Relaxed structures: Sr2Fe3O3S2

In Sr2Fe3O3S2, one S atom in 8 was replaced by N, Cl or Bi. All runs used one cell of 40 atoms, in which the atoms and the lattice relaxed.

Sr2Fe3O3S2 (Pbam), spin-polarized, relaxed in r2SCAN:
{"group": "Pbam", "cell": {"a": 7.454, "b": 10.092, "c": 3.96}, "sites": [["Fe", "2a", 0, 0, 0], ["Fe", "4h", 0.2427, 0.0699, 0.5], ["O", "2d", 0, 0.5, 0.5], ["O", "4g", 0.2412, 0.0963, 0], ["S", "4h", 0.0969, 0.8473, 0.5], ["Sr", "4g", 0.0831, 0.3384, 0]]}

Sr2Fe3O3S2 (Pbam), spin-polarized, relaxed in HSE06:
{"group": "Pbam", "cell": {"a": 7.784, "b": 9.894, "c": 3.949}, "sites": [["Fe", "2b", 0, 0, 0.5], ["Fe", "4g", 0.2404, 0.5916, 0], ["O", "2c", 0, 0.5, 0], ["O", "4h", 0.2308, 0.091, 0.5], ["S", "4g", 0.099, 0.84, 0], ["Sr", "4h", 0.0954, 0.3439, 0.5]]}

N substituting for S in Sr2Fe3O3S2 (Pbam), 1 in 8, spin-polarized, relaxed in r2SCAN:
40
Lattice="0 0 7.8906 7.3852 -0.0419 3.9453 -0.0562 10.1167 0" pbc="T T T"
Fe 0.158 9.739 0.717
Fe 2.076 0.95 1.973
S 2.9 3.359 1.973
Fe 1.595 6.235 1.973
N 0.83 8.247 1.973
Fe 0.158 9.739 3.228
O 1.782 0.745 3.897
Sr 0.547 3.521 3.933
Fe 3.636 5.028 3.923
O 1.836 5.949 3.924
Sr 3.032 8.524 3.858
O 5.698 9.11 3.939
Sr 4.387 1.629 3.988
O 5.384 4.043 3.952
Sr 6.66 6.7 3.96
O 3.672 0.031 5.918
Fe 1.597 0.594 5.918
S 6.684 1.527 5.918
S 2.894 3.503 5.918
Fe 5.308 4.456 5.918
O 7.223 5.097 5.918
Fe 1.755 5.956 5.918
S 4.31 6.693 5.918
S 0.769 8.39 5.918
Fe 5.412 9.358 5.918
Sr 4.387 1.629 7.848
O 1.782 0.745 7.939
Sr 0.547 3.521 7.903
O 5.384 4.043 7.884
Fe 3.636 5.028 7.912
O 1.836 5.949 7.912
Sr 6.66 6.7 7.876
O 5.698 9.11 7.896
Sr 3.032 8.524 7.977
O 3.81 0.021 9.863
S 6.733 1.613 9.863
Fe 5.384 4.366 9.863
O 7.233 5.066 9.863
S 4.318 6.575 9.863
Fe 5.836 9.482 9.863

N substituting for S in Sr2Fe3O3S2 (Pbam), 1 in 8, spin-polarized, relaxed in PBEsol:
40
Lattice="0 0 7.77 7.145 -0.0163 3.885 -0.0203 9.9304 0" pbc="T T T"
Fe 0.169 9.505 0.696
Fe 1.86 0.906 1.942
S 2.932 3.374 1.943
Fe 1.587 6.128 1.942
N 0.8 7.993 1.943
Fe 0.169 9.505 3.189
Sr 2.915 8.372 3.782
O 1.712 0.779 3.856
Sr 4.264 1.573 3.932
Sr 0.635 3.415 3.861
O 5.306 4.096 3.921
Fe 3.522 4.987 3.904
O 1.752 5.923 3.854
Sr 6.438 6.566 3.885
O 5.454 9.018 3.89
O 3.501 0.04 5.828
Fe 1.522 0.591 5.828
S 6.587 1.519 5.828
S 2.953 3.502 5.827
Fe 5.21 4.332 5.827
O 7.03 4.978 5.827
Fe 1.78 5.78 5.827
S 4.137 6.607 5.828
S 0.689 8.28 5.827
Fe 5.198 9.031 5.827
Sr 4.264 1.573 7.723
O 5.306 4.096 7.734
O 1.712 0.779 7.799
Sr 0.635 3.415 7.794
Fe 3.522 4.987 7.751
O 1.752 5.923 7.801
Sr 6.438 6.566 7.77
O 5.454 9.018 7.765
Sr 2.915 8.372 7.873
O 3.641 0.073 9.712
S 6.495 1.682 9.713
Fe 5.279 4.19 9.712
O 7.115 4.964 9.712
S 4.173 6.445 9.713
Fe 5.67 9.398 9.712

N substituting for S in Sr2Fe3O3S2 (Pbam), 1 in 8, spin-polarized, relaxed in HSE06:
40
Lattice="0 0 7.9355 7.7022 0.027 3.9677 0.0344 9.8598 0" pbc="T T T"
Fe 0.186 9.614 0.649
Fe 2.341 0.962 1.984
S 3.121 3.303 1.984
Fe 1.658 6.129 1.984
N 0.926 8.265 1.984
Fe 0.186 9.614 3.318
O 1.732 0.783 3.938
Sr 0.727 3.367 3.945
Fe 3.803 4.938 3.889
O 2.02 5.856 3.94
Sr 3.084 8.312 3.892
Sr 4.678 1.605 4.016
O 5.595 4.066 4.025
Sr 6.952 6.53 3.96
O 6.128 8.965 4.01
O 3.829 0.04 5.952
Fe 1.795 0.794 5.952
S 6.97 1.62 5.952
S 3.019 3.369 5.952
Fe 5.763 4.214 5.952
O 7.691 5.008 5.952
Fe 1.861 5.847 5.952
S 4.558 6.56 5.952
S 0.817 8.239 5.952
Fe 5.445 8.894 5.952
Sr 4.678 1.605 7.888
O 5.595 4.066 7.878
Sr 6.952 6.53 7.943
O 6.128 8.965 7.894
O 1.732 0.783 7.965
Sr 0.727 3.367 7.958
Fe 3.803 4.938 8.014
O 2.02 5.856 7.963
Sr 3.084 8.312 8.011
S 6.929 1.686 9.919
Fe 5.952 4.095 9.919
O 7.656 4.98 9.919
S 4.603 6.513 9.919
Fe 6.02 9.154 9.919
O 4.003 9.855 9.919

Cl substituting for S in Sr2Fe3O3S2 (Pbam), 1 in 8, spin-polarized, relaxed in r2SCAN:
40
Lattice="0 0 7.9187 7.5009 -0.0374 3.9594 -0.048 10.0812 0" pbc="T T T"
Fe 1.961 0.998 1.98
S 2.972 3.415 1.98
Fe 1.942 5.648 1.98
Cl 0.798 8.383 1.98
O 1.822 0.895 3.921
Sr 6.824 6.612 3.932
Sr 4.392 1.619 3.998
Sr 0.569 3.454 3.956
O 5.505 4.041 3.966
Fe 3.684 5.013 3.963
O 1.888 5.998 3.956
Sr 3.102 8.462 3.956
O 5.72 9.037 4.014
O 3.73 0.002 5.939
Fe 1.789 0.722 5.939
S 6.819 1.443 5.939
S 2.963 3.467 5.939
Fe 5.52 4.319 5.939
O 7.47 5.013 5.939
Fe 1.919 5.724 5.939
S 4.43 6.566 5.939
S 0.676 8.553 5.939
Fe 5.563 9.298 5.939
Sr 4.392 1.619 7.88
Sr 0.569 3.454 7.922
O 5.505 4.041 7.912
Fe 3.684 5.013 7.915
O 1.888 5.998 7.922
Sr 6.824 6.612 7.946
Sr 3.102 8.462 7.922
O 5.72 9.037 7.864
O 1.822 0.895 7.957
Fe 7.471 0.054 8.074
S 6.772 1.55 9.898
Fe 5.51 4.282 9.898
O 7.452 5.017 9.898
S 4.406 6.525 9.898
Fe 5.696 9.391 9.898
O 3.765 10.034 9.898
Fe 7.471 0.054 11.723

Cl substituting for S in Sr2Fe3O3S2 (Pbam), 1 in 8, spin-polarized, relaxed in PBEsol:
40
Lattice="0 0 7.8578 7.1848 -0.0422 3.9289 -0.0527 10.0348 0" pbc="T T T"
Fe 1.875 0.957 1.964
S 2.889 3.361 1.964
Fe 1.833 5.612 1.964
Cl 0.715 8.279 1.964
O 1.81 0.853 3.888
Sr 4.255 1.624 3.949
Sr 0.578 3.441 3.929
O 5.315 4.063 3.935
Fe 3.527 4.98 3.939
O 1.737 5.868 3.927
Sr 6.476 6.573 3.897
Sr 2.94 8.447 3.943
O 5.424 9.02 3.967
O 3.606 0.027 5.893
Fe 1.759 0.77 5.893
S 6.648 1.438 5.893
S 2.894 3.416 5.893
Fe 5.244 4.301 5.893
O 7.126 4.981 5.893
Fe 1.818 5.691 5.893
S 4.144 6.52 5.893
S 0.603 8.499 5.893
Fe 5.399 9.351 5.893
Sr 4.255 1.624 7.838
Fe 3.527 4.98 7.848
Sr 2.94 8.447 7.843
O 5.424 9.02 7.82
O 1.81 0.853 7.899
Sr 0.578 3.441 7.858
O 5.315 4.063 7.852
O 1.737 5.868 7.86
Sr 6.476 6.573 7.89
Fe 7.161 0.061 7.997
O 3.636 0.001 9.822
S 6.57 1.525 9.822
Fe 5.228 4.274 9.822
O 7.112 4.993 9.822
S 4.117 6.497 9.822
Fe 5.453 9.346 9.822
Fe 7.161 0.061 11.648

Cl substituting for S in Sr2Fe3O3S2 (Pbam), 1 in 8, spin-polarized, relaxed in HSE06:
40
Lattice="0 0 7.9236 7.7147 0.0188 3.9618 0.0256 9.9681 0" pbc="T T T"
Fe 2.046 1.008 1.981
S 3.067 3.38 1.981
Fe 1.938 5.728 1.981
Cl 0.895 8.252 1.981
O 1.805 0.873 3.934
Sr 6.962 6.582 3.93
Sr 4.558 1.586 3.979
Sr 0.704 3.449 3.979
O 5.638 4.051 3.967
Fe 3.854 4.985 4.007
O 2.052 5.873 3.965
Sr 3.268 8.441 3.956
O 5.974 8.988 4.024
O 3.863 0.03 5.943
Fe 1.952 0.861 5.943
S 6.977 1.585 5.943
S 3.069 3.383 5.943
Fe 5.866 4.086 5.943
O 7.7 5.045 5.943
Fe 1.843 5.935 5.943
S 4.61 6.538 5.943
S 0.801 8.402 5.943
Fe 5.776 9.166 5.943
Sr 4.558 1.586 7.906
Sr 0.704 3.449 7.907
O 5.638 4.051 7.919
Fe 3.854 4.985 7.879
O 2.052 5.873 7.921
Sr 3.268 8.441 7.929
O 5.974 8.988 7.861
Fe 7.64 0.12 8.043
O 1.805 0.873 7.951
Sr 6.962 6.582 7.955
S 6.964 1.626 9.905
Fe 5.813 4.109 9.905
O 7.689 5.02 9.905
S 4.581 6.495 9.905
Fe 5.945 9.291 9.905
O 3.906 9.973 9.905
Fe 7.64 0.12 11.766

Bi substituting for S in Sr2Fe3O3S2 (Pbam), 1 in 8, spin-polarized, relaxed in r2SCAN:
40
Lattice="0 0 7.9172 7.5172 0.0956 3.9586 0.126 10.3061 0" pbc="T T T"
Fe 1.965 0.872 1.979
S 3.011 3.55 1.979
Fe 1.865 5.886 1.979
Bi 0.974 8.561 1.979
Fe 3.783 5.153 3.949
Sr 6.834 6.856 3.889
O 5.882 9.419 3.943
O 1.887 0.973 3.974
Sr 4.473 1.783 3.962
Sr 0.617 3.535 3.961
O 5.538 4.158 3.957
O 1.886 5.907 3.955
Sr 3.437 8.856 4.038
Fe 0.157 10.303 3.992
O 3.941 0.12 5.938
Fe 1.945 0.929 5.938
S 6.895 1.662 5.938
S 3.013 3.548 5.938
Fe 5.537 4.544 5.938
O 7.394 5.187 5.938
Fe 1.888 5.936 5.938
S 4.416 6.71 5.938
S 0.896 8.69 5.938
Fe 5.99 9.797 5.938
Sr 3.437 8.856 7.838
O 1.887 0.973 7.902
Sr 4.473 1.783 7.914
Sr 0.617 3.535 7.914
O 5.538 4.158 7.918
Fe 3.783 5.153 7.927
O 1.886 5.907 7.921
O 5.882 9.419 7.932
Fe 0.157 10.303 7.884
Sr 6.834 6.856 7.986
O 3.957 0.166 9.896
S 6.894 1.677 9.896
Fe 5.513 4.538 9.896
O 7.405 5.233 9.896
S 4.417 6.731 9.896
Fe 5.963 9.816 9.896

Bi substituting for S in Sr2Fe3O3S2 (Pbam), 1 in 8, spin-polarized, relaxed in PBEsol:
40
Lattice="0 0 7.8608 7.2312 0.0809 3.9304 0.103 10.1574 0" pbc="T T T"
Fe 1.813 0.807 1.965
S 3.001 3.529 1.965
Fe 1.835 5.797 1.965
Bi 0.833 8.447 1.965
Sr 6.552 6.673 3.839
O 1.83 0.957 3.909
Sr 4.303 1.717 3.934
Sr 0.678 3.447 3.926
O 5.419 4.207 3.931
Fe 3.613 5.094 3.927
O 1.786 5.867 3.941
O 5.569 9.436 3.942
Fe 0.054 0.036 3.996
Sr 3.22 8.656 4.013
O 3.646 0.106 5.896
Fe 1.75 0.759 5.896
S 6.673 1.648 5.896
S 3.02 3.527 5.896
Fe 5.377 4.4 5.896
O 7.208 5.124 5.896
Fe 1.888 5.742 5.896
S 4.22 6.606 5.896
S 0.718 8.616 5.896
Fe 5.641 9.635 5.896
Fe 0.054 0.036 7.796
O 1.786 5.867 7.85
Sr 3.22 8.656 7.778
O 5.569 9.436 7.849
O 1.83 0.957 7.882
Sr 4.303 1.717 7.858
Sr 0.678 3.447 7.866
O 5.419 4.207 7.861
Fe 3.613 5.094 7.864
Sr 6.552 6.673 7.952
O 3.706 0.118 9.826
S 6.667 1.664 9.826
Fe 5.346 4.368 9.826
O 7.226 5.111 9.826
S 4.189 6.615 9.826
Fe 5.672 9.657 9.826

Bi substituting for S in Sr2Fe3O3S2 (Pbam), 1 in 8, spin-polarized, relaxed in HSE06:
40
Lattice="0 0 8.0592 7.7179 0.027 4.0296 0.0393 9.9982 0" pbc="T T T"
Fe 1.998 0.934 2.015
S 3.089 3.404 2.015
Fe 1.932 5.757 2.015
Bi 0.818 8.343 2.015
Sr 6.927 6.53 3.94
Sr 4.607 1.618 4.046
O 5.654 4.093 3.975
Fe 3.886 4.983 4.049
O 2.073 5.818 4.019
O 1.789 0.971 4.053
Sr 0.747 3.416 4.059
Sr 3.281 8.478 4.132
O 5.909 9.18 4.065
O 3.862 0.033 6.044
Fe 2.021 0.965 6.044
S 6.979 1.639 6.044
S 3.135 3.403 6.044
Fe 5.977 4.141 6.044
O 7.703 4.964 6.044
Fe 1.886 5.881 6.044
S 4.599 6.545 6.044
S 0.769 8.39 6.044
Fe 5.831 9.2 6.044
O 1.789 0.971 8.036
Sr 4.607 1.618 8.043
Sr 0.747 3.416 8.03
Fe 3.886 4.983 8.04
Sr 3.281 8.478 7.957
O 5.909 9.18 8.024
Fe 7.7 0.045 8.147
O 5.654 4.093 8.113
O 2.073 5.818 8.07
Sr 6.927 6.53 8.148
O 3.931 0.129 10.074
S 6.972 1.628 10.074
Fe 5.861 4.059 10.074
O 7.731 5.01 10.074
S 4.601 6.647 10.074
Fe 5.656 9.225 10.074
Fe 7.7 0.045 12.001
